Relaxed structures: Cr2TiO4

One point defect at a time was put into Cr2TiO4: O vacancy; Ti vacancy; Ti-on-Cr antisite. The perfect cell has 28 atoms. Its lattice was held, and the atoms relaxed.

Cr2TiO4 (C2/c), spin-polarized, relaxed in HSE06:
{"group": "C2/c", "cell": {"a": 8.051, "b": 8.021, "c": 6.881, "beta": 125.8}, "sites": [["Cr", "4a", 0, 0, 0], ["Cr", "4d", 0.25, 0.25, 0.5], ["O", "8f", 0.038, 0.2444, 0.5635], ["O", "8f", 0.2245, 0.4944, 0.4364], ["Ti", "4e", 0, 0.375, 0.75]]}

Cr2TiO4 (started in C2/c), spin-polarized, relaxed in PBEsol:
{"group": "Fddd", "origin": 2, "cell": {"a": 7.893, "b": 7.961, "c": 11.158}, "sites": [["Cr", "16d", 0, 0, 0.5], ["O", "32h", 0.006, 0.0076, 0.7791], ["Ti", "8a", 0.125, 0.125, 0.125]]}

Cr2TiO4 (C2/c), spin-polarized, relaxed in r2SCAN+rVV10 (doubtful: it relaxed to a cell whose proportions differ from the given one's by over 8%):
{"group": "C2/c", "cell": {"a": 8.14, "b": 8.069, "c": 6.48, "beta": 128.91}, "sites": [["Cr", "4a", 0, 0, 0], ["Cr", "4d", 0.25, 0.25, 0.5], ["O", "8f", 0.0254, 0.246, 0.5388], ["O", "8f", 0.2368, 0.4961, 0.462], ["Ti", "4e", 0, 0.3751, 0.75]]}

A neutral O vacancy in Cr2TiO4 (C2/c), 28-atom cell, spin-polarized, relaxed in HSE06:
27
Lattice="-2.8464 2.8464 5.5812 2.8464 -2.8464 5.5813 5.6716 5.6716 0" pbc="T T T"
O 4.194 2.852 1.747
O 1.481 2.862 1.812
Ti 0.005 2.872 2.834
O 5.664 4.325 3.83
O -0.002 1.409 3.898
Cr 1.421 0.003 4.199
Cr 1.331 5.586 4.194
Cr 4.236 5.682 4.195
O 2.836 -1.384 4.507
O 2.82 4.301 4.507
O 2.79 7.003 4.543
O 2.875 1.312 4.554
Ti 2.846 2.819 5.563
Ti 2.824 8.5 5.568
O -1.352 2.851 6.611
O 1.351 2.86 6.601
O 4.34 2.855 6.602
O 7.033 2.85 6.619
Cr -0.005 4.3 6.893
Cr 0.01 1.449 7.013
Cr 5.683 1.433 6.986
Cr 5.685 4.277 6.988
O 4.326 5.691 7.343
O 1.372 0.028 7.397
Ti 2.829 5.669 8.374
O 2.829 4.132 9.354
Cr 1.449 2.749 9.684

A neutral O vacancy in Cr2TiO4 (C2/c), 28-atom cell, spin-polarized, relaxed in PBEsol:
27
Lattice="-2.8148 2.8148 5.5789 2.8148 -2.8148 5.579 5.5811 5.5811 0" pbc="T T T"
Cr 2.808 4.251 1.466
O 4.143 2.822 1.711
O 1.496 2.806 1.772
Ti 0.049 2.89 2.871
O 5.529 4.245 3.834
O -0.028 1.387 3.906
Cr 4.12 5.59 4.129
Cr 1.315 -0.021 4.305
Cr 1.173 5.437 4.334
O 2.727 4.23 4.43
O 2.726 -1.391 4.499
O 2.671 6.837 4.548
O 2.8 1.232 4.555
Ti 2.816 2.77 5.537
Ti 2.798 8.348 5.576
O -1.255 2.819 6.611
O 4.327 2.839 6.581
O 1.344 2.867 6.618
O 6.955 2.811 6.656
Cr 0.022 4.321 6.678
Cr 5.649 4.266 6.891
Cr 0.085 1.491 7.172
O 1.394 0.031 7.405
O 4.323 5.63 7.36
Ti 2.795 5.555 8.372
O 2.743 3.998 9.357
Cr 1.353 2.658 9.598

A neutral O vacancy in Cr2TiO4 (C2/c), 28-atom cell, spin-polarized, relaxed in r2SCAN:
27
Lattice="-2.8586 2.8586 5.3795 2.8585 -2.8585 5.3795 5.6824 5.6824 0" pbc="T T T"
Cr 2.844 4.292 1.371
O 4.206 2.86 1.639
O 1.489 2.863 1.704
Ti 0.01 2.909 2.746
O 5.667 4.334 3.737
O -0.006 1.417 3.796
Cr 4.236 5.699 4.036
Cr 1.412 0.004 4.059
Cr 1.294 5.579 4.089
O 2.828 -1.396 4.292
O 2.88 1.306 4.348
O 2.818 4.313 4.298
O 2.776 7.01 4.329
Ti 2.857 2.821 5.363
Ti 2.826 8.517 5.364
O -1.344 2.862 6.41
O 1.355 2.878 6.416
O 4.359 2.859 6.412
O 7.056 2.852 6.43
Cr -0.004 4.328 6.592
Cr 5.708 4.29 6.727
Cr 0.019 1.458 6.784
O 4.342 5.703 7.035
O 1.385 0.027 7.087
Ti 2.836 5.678 8.078
O 2.83 4.133 9.069
Cr 1.448 2.744 9.315

A neutral O vacancy in Cr2TiO4 (C2/c), 28-atom cell, spin-polarized, relaxed in r2SCAN+rVV10 (doubtful: it relaxed to a cell whose proportions differ from the given one's by over 8%):
27
Lattice="-2.8778 2.8778 5.0424 2.8778 -2.8778 5.0425 5.7059 5.7059 0" pbc="T T T"
Cr 2.85 4.305 1.281
O 1.48 2.87 1.533
O 4.234 2.872 1.474
Ti 5.724 2.828 2.536
Ti 0.001 2.929 2.577
O -0.003 1.434 3.636
O 5.693 4.341 3.58
Cr 1.426 0.008 3.794
Cr 1.294 5.601 3.836
Cr 4.256 5.727 3.799
O 2.846 -1.411 3.945
O 2.9 1.329 3.991
O 2.826 4.327 3.971
O 2.787 7.058 3.985
Ti 2.861 2.83 5.032
Ti 2.829 8.566 5.028
O -1.367 2.879 6.088
O 1.367 2.894 6.114
O 4.364 2.858 6.083
O 7.101 2.858 6.1
Cr -0.011 4.343 6.191
Cr 0.01 1.452 6.344
Cr 5.729 4.297 6.318
O 4.338 5.718 6.509
O 1.401 0.024 6.563
O 2.852 4.172 8.589
Cr 1.465 2.761 8.717

A neutral Ti vacancy in Cr2TiO4 (C2/c), 28-atom cell, spin-polarized, relaxed in HSE06:
{"group": "C222", "cell": {"a": 8.051, "b": 11.163, "c": 8.021}, "sites": [["Cr", "8l", 0.1244, 0.1306, 0.6197], ["Cr", "8l", 0.1249, 0.3388, 0.8672], ["O", "8l", 0.1199, 0.349, 0.1116], ["O", "8l", 0.1216, 0.1578, 0.374], ["O", "8l", 0.1285, 0.405, 0.6342], ["O", "8l", 0.1399, 0.1713, 0.854], ["Ti", "2c", 0, 0.5, 0.5], ["Ti", "4k", 0.25, 0.25, 0.241]]}

A neutral Ti vacancy in Cr2TiO4 (C2/c), 28-atom cell, spin-polarized, relaxed in PBEsol:
27
Lattice="-2.8148 2.8148 5.5789 2.8148 -2.8148 5.579 5.5811 5.5811 0" pbc="T T T"
Cr 2.799 1.424 1.449
Cr 2.782 4.155 1.456
O 1.423 2.778 1.743
O 4.158 2.801 1.745
O 1.565 0.032 1.909
O 4.017 5.548 1.911
Ti -0.071 2.743 2.789
Ti 5.654 2.839 2.789
Cr 1.464 0.058 3.781
Cr 4.117 5.524 3.783
O -0.057 1.291 3.932
O 5.638 4.291 3.934
O 2.783 1.283 4.532
O 2.797 4.299 4.53
Ti 2.791 2.791 5.579
O 1.283 2.783 6.626
O 4.299 2.797 6.628
O 1.291 -0.057 7.226
O 4.291 5.638 7.224
Cr 0.058 1.464 7.377
Cr 5.524 4.117 7.375
O 0.032 1.565 9.248
O 5.548 4.017 9.247
O 2.778 1.423 9.415
O 2.801 4.158 9.413
Cr 1.424 2.799 9.709
Cr 4.155 2.782 9.702

A neutral Ti vacancy in Cr2TiO4 (C2/c), 28-atom cell, spin-polarized, relaxed in r2SCAN:
27
Lattice="-2.8586 2.8586 5.3795 2.8585 -2.8585 5.3795 5.6824 5.6824 0" pbc="T T T"
Cr 2.861 1.454 1.395
Cr 2.821 4.228 1.397
O 1.438 2.82 1.675
O 4.245 2.862 1.675
O 1.608 0.032 1.821
O 4.075 5.65 1.822
Ti -0.072 2.787 2.69
Ti 5.754 2.896 2.69
Cr 1.469 0.026 3.703
Cr 4.214 5.657 3.704
O -0.044 1.325 3.846
O 5.726 4.358 3.845
O 2.834 1.338 4.319
O 2.848 4.345 4.319
Ti 2.841 2.841 5.38
O 1.338 2.834 6.44
O 4.345 2.848 6.44
O 1.325 -0.044 6.913
O 4.358 5.726 6.914
Cr 0.025 1.469 7.056
Cr 5.657 4.214 7.055
O 0.032 1.608 8.938
O 5.65 4.075 8.937
O 2.82 1.438 9.084
O 2.862 4.245 9.084
Cr 4.228 2.822 9.362
Cr 1.453 2.861 9.364

A neutral Ti vacancy in Cr2TiO4 (C2/c), 28-atom cell, spin-polarized, relaxed in r2SCAN+rVV10:
27
Lattice="-2.8778 2.8778 5.0424 2.8778 -2.8778 5.0425 5.7059 5.7059 0" pbc="T T T"
Cr 2.863 1.463 1.338
Cr 2.842 4.243 1.339
O 1.427 2.827 1.567
O 4.279 2.878 1.566
O 1.583 0.025 1.704
O 4.123 5.681 1.704
Ti -0.111 2.766 2.521
Ti 5.817 2.939 2.521
Cr 1.485 -0.019 3.614
Cr 4.221 5.725 3.614
O -0.031 1.352 3.791
O 5.737 4.353 3.79
O 2.876 1.35 3.982
O 2.829 4.355 3.981
Ti 2.853 2.853 5.042
O 4.355 2.83 6.104
O 1.35 2.876 6.103
O 1.352 -0.031 6.294
O 4.353 5.737 6.295
Cr -0.019 1.485 6.471
Cr 5.725 4.221 6.471
O 0.025 1.583 8.381
O 5.681 4.123 8.381
O 2.827 1.427 8.518
O 2.878 4.279 8.519
Cr 4.243 2.842 8.746
Cr 1.463 2.863 8.747

A neutral Ti-on-Cr antisite in Cr2TiO4 (C2/c), 28-atom cell, spin-polarized, relaxed in HSE06:
28
Lattice="-2.8464 2.8464 5.5812 2.8464 -2.8464 5.5813 5.6716 5.6716 0" pbc="T T T"
Ti 2.838 1.415 1.395
Cr 2.836 4.239 1.38
O 1.453 2.84 1.743
O 4.203 2.838 1.817
Ti 5.708 2.84 2.827
O -0.001 1.356 3.846
O 5.687 4.328 3.864
Cr 1.436 0.014 4.174
Cr 4.262 -0.008 4.186
Cr 1.395 5.663 4.198
Cr 4.251 5.674 4.186
O 2.834 -1.36 4.518
O 2.831 4.321 4.526
O 2.816 7.021 4.508
O 2.855 1.347 4.567
Ti 2.861 2.84 5.581
O -1.373 2.839 6.555
O 1.378 2.837 6.629
O 4.34 2.825 6.625
O 7.028 2.825 6.621
Cr -0.006 1.438 6.992
Cr 5.674 4.251 6.977
O 1.337 0.005 7.329
O 4.321 5.677 7.332
Ti 2.816 -0.01 8.372
O 2.822 1.483 9.386
O 2.843 4.191 9.435
Ti 5.641 5.662 11.127

A neutral Ti-on-Cr antisite in Cr2TiO4 (C2/c), 28-atom cell, spin-polarized, relaxed in PBEsol (doubtful):
28
Lattice="-2.8148 2.8148 5.5789 2.8148 -2.8148 5.579 5.5811 5.5811 0" pbc="T T T"
Ti 2.797 1.389 1.395
O 4.113 2.802 1.733
O 1.511 2.785 1.784
Ti -0.029 2.786 2.79
Ti 5.594 2.763 2.829
O 5.584 4.269 3.845
O -0.003 1.341 3.907
Cr 1.416 0.003 4.149
Cr 4.204 -0.018 4.184
Cr 1.362 5.59 4.219
Cr 4.18 5.587 4.184
O 2.797 -1.35 4.433
O 2.782 4.252 4.461
O 2.776 6.905 4.523
O 2.817 1.289 4.609
Ti 2.807 2.808 5.579
O -1.335 2.791 6.635
O 1.267 2.808 6.584
O 6.927 2.806 6.618
O 4.26 2.79 6.672
Cr -0.023 1.359 6.959
Cr 5.616 1.42 6.988
Cr 5.587 4.18 6.974
O 1.333 -0.012 7.276
O 4.247 5.553 7.329
O 2.776 1.489 9.338
O 2.796 4.128 9.515
Ti -0.001 0.016 11.118

A neutral Ti-on-Cr antisite in Cr2TiO4 (C2/c), 28-atom cell, spin-polarized, relaxed in r2SCAN:
28
Lattice="-2.8586 2.8586 5.3795 2.8585 -2.8585 5.3795 5.6824 5.6824 0" pbc="T T T"
Ti 2.846 1.416 1.345
O 1.466 2.898 1.716
O 4.209 2.889 1.679
Ti 5.709 2.84 2.713
Ti -0.023 2.887 2.772
O 0 1.341 3.722
O 5.69 4.322 3.785
Cr 1.438 0.001 3.968
Cr 4.275 -0.013 4.035
Cr 4.257 5.687 4.035
O 2.868 1.394 4.079
Cr 1.394 5.69 4.101
O 2.844 -1.345 4.34
O 2.833 4.35 4.348
O 2.825 7.051 4.284
Ti 2.856 2.804 5.298
O -1.377 2.803 6.39
O 1.366 2.793 6.353
O 4.334 2.828 6.374
O 7.045 2.84 6.431
Cr 0.003 1.398 6.725
Cr 5.688 1.435 6.724
Cr 5.687 4.258 6.724
O 4.328 5.675 7.018
O 1.357 0.005 7.075
O 2.847 4.178 9.109
O 2.823 1.438 9.37
Ti 5.664 5.675 10.736

A neutral Ti-on-Cr antisite in Cr2TiO4 (C2/c), 28-atom cell, spin-polarized, relaxed in r2SCAN+rVV10 (doubtful: it relaxed to a cell whose proportions differ from the given one's by over 8%):
28
Lattice="-2.8778 2.8778 5.0424 2.8778 -2.8778 5.0425 5.7059 5.7059 0" pbc="T T T"
Ti 2.859 1.42 1.261
O 4.265 2.915 1.42
O 1.438 2.911 1.551
Ti -0.031 2.935 2.649
O 0.003 1.373 3.574
O 2.891 1.393 3.607
O 5.702 4.322 3.607
Cr 1.433 -0.011 3.685
Cr 4.298 -0.019 3.782
Cr 4.273 5.712 3.782
Cr 1.408 5.729 3.878
O 2.859 -1.368 3.992
O -0.05 4.325 3.957
O 2.838 4.345 3.99
O 2.844 7.102 3.957
Ti 2.872 2.784 4.914
Ti 8.568 2.826 5.047
O 1.402 2.807 6.013
O 4.336 2.829 6.007
O -1.425 2.804 6.144
O 7.081 2.848 6.109
Cr 0.013 1.416 6.327
Cr 5.705 1.425 6.28
Cr 5.712 4.273 6.303
O 4.343 5.699 6.497
O 1.383 0.011 6.599
Ti 2.856 5.72 7.559
O 2.859 4.209 8.614
